Relaxed structures: BaNCSCl

Films of BaNCSCl with (010) faces were cut to different thicknesses. Each has the bulk's composition, and bare surfaces. The in-plane lattice was held at the bulk's, and all atoms relaxed.

The (010) surface of BaNCSCl (P21/m), 9.2 Å film, relaxed in PBEsol (GPAW):
20
Lattice="8.5789 -0.0056 0 -0.9151 5.7519 0 0 0 19.8789" pbc="T T F"
S 7.732 0.536 6.144
Cl 2.878 4.199 6.411
C 7.201 2.049 6.511
Ba 2.266 1.143 6.791
N 6.784 3.117 6.79
Ba 5.263 4.517 8.532
Cl 4.45 1.425 8.802
N 1.238 2.389 8.971
C 0.787 3.486 8.984
S 0.135 4.978 9.038
S 7.529 0.769 10.841
C 6.876 2.26 10.895
N 6.426 3.357 10.908
Cl 3.214 4.321 11.076
Ba 2.401 1.23 11.347
N 0.88 2.629 13.089
Ba 5.398 4.603 13.088
C 0.462 3.698 13.368
Cl 4.786 1.547 13.468
S -0.069 5.21 13.735
